MgBe7S5Se3 (P3m1)

This crystal was built from CdZn7S5Se3 (P3m1; itself made from ZnS by substitution) by replacing Zn by Be, then replacing Cd by Mg.

Method
The geometry is from r2SCAN (VASP, 450 eV cutoff) under symmetry constraints. Single-point runs followed with the hybrid HSE06 (VASP). Values from PBEsol (GPAW) follow a separate relaxation.

Computing times, on virtual CPUs of a shared Intel Xeon server
Method | k-points | One run
r2SCAN (VASP) | 8×8×1 | not given
PBEsol (GPAW) | 8×8×1 | 2.9 min on 2 CPUs
r2SCAN+rVV10 (VASP) | 8×8×1 | not given
DD-r2SCANH (VASP) | 4×4×1 | not given
HSE06 (VASP) | 4×4×1 | not given
HSE06+BSE (VASP) | 10×10×1 | not given
One run is the wall time to compute the 16-atom cell from scratch, at fixed geometry with those k-points, plus any analysis of its bands, orbitals and charges, which differs between methods. One run of DD-r2SCANH (VASP) leaves out the run for its permittivity. Semilocal runs correct the energies, forces and stresses of HSE06 (VASP) for a coarse k-mesh, and a single run's time leaves them out. The time of a method with +BSE in its name includes its semilocal bands and screening, but not the run whose gap it borrows.

The formation energy's elemental references include the S8 molecule. Optical values are for the mean permittivity over polarisations, from direct transitions, broadened by 0.1 eV or more, and lack excitons, local fields and phonons. They have a k-mesh of their own (12×12×2), which can leave them a few per cent off. For HSE06 they come from the transitions of r2SCAN, all moved by the difference between the direct gaps, which can jump by a few tenths of an eV where that gap changes its k-point or its bands. The onset of absorption is not the band gap. In tests on known crystals, it was typically 23% too low in PBEsol and 8% too low in r2SCAN, but 9% too high with the hybrid HSE06. In tests on transparent crystals, the index at 589 nm was typically 11% too high in PBEsol and 6% too high in r2SCAN, and 3 or 4% off with the hybrid HSE06. The HSE06 k-mesh is coarse, which can put its gap about 0.05 eV off.

Properties
Band gap (eV): r2SCAN gives 2.94, HSE06 gives 3.41, PBEsol gives 2.26
Formation energy (eV/atom): r2SCAN gives −1.122, PBEsol gives −0.987
Volume per atom (Å³): r2SCAN gives 16.44, PBEsol gives 16.23
Onset of strong absorption (10 per μm), in eV: r2SCAN gives 5.25, HSE06 gives 5.74, PBEsol gives 4.56
Reflectance at 589 nm (%): r2SCAN gives 16.6, HSE06 gives 15.5, PBEsol gives 19.2
Refractive index at 589 nm: r2SCAN gives 2.38, HSE06 gives 2.30, PBEsol gives 2.56

In r2SCAN the gap is indirect; the valence edge is mainly Se p and S p. Excitons were added by the Bethe-Salpeter equation (HSE06+BSE, in VASP), on r2SCAN bands moved rigidly to the gap of HSE06. The equation's k-mesh and limited bands can put its refractive index 5% off, or 10% near the absorption edge. HSE06's gap is often 1 to 3 eV too narrow in a wide-gap crystal, and about 1 eV in a thin film, which puts the excitons too low by as much, and an index up to 15% too high. In HSE06+BSE, the mean refractive index at 589 nm is 2.43.

Structure
The crystal is trigonal (P3m1). Its primitive cell in POSCAR format:
MgBe7S5Se3
1.0
3.5845 0 0
-1.7923 3.1043 0
0 0 23.6443
S Be Se Mg
5 7 3 1
Direct
0.3333 0.6667 0.5887
0 0 0.9818
0 0 0.3444
0.6667 0.3333 0.8329
0.3333 0.6667 0.0994
0.6667 0.3333 0.7442
0.6667 0.3333 0.1272
0.3333 0.6667 0.0105
0 0 0.2552
0.6667 0.3333 0.3723
0.3333 0.6667 0.4999
0 0 0.6165
0.6667 0.3333 0.2216
0.6667 0.3333 0.4667
0 0 0.711
0 0 0.8782

Mg has 4 S at 2.33 to 2.45 Å.